Relaxed structures: MnP

Films of MnP with (100) faces were cut to different thicknesses. Each has the bulk's composition, and bare surfaces. The in-plane lattice was held at the bulk's, and all atoms relaxed.

The (100) surface of MnP (Pnma), 5.2 Å film, spin-polarized, relaxed in PBEsol (GPAW):
8
Lattice="3.0914 0 0 0 5.8085 0 0 0 17.4924" pbc="T T F"
P 2.319 5.435 6.514
Mn 2.319 1.756 7.436
Mn 0.773 4.028 7.455
P 0.773 0.398 8.385
P 2.319 3.302 9.107
Mn 2.319 1.124 10.037
Mn 0.773 4.66 10.056
P 0.773 2.531 10.978
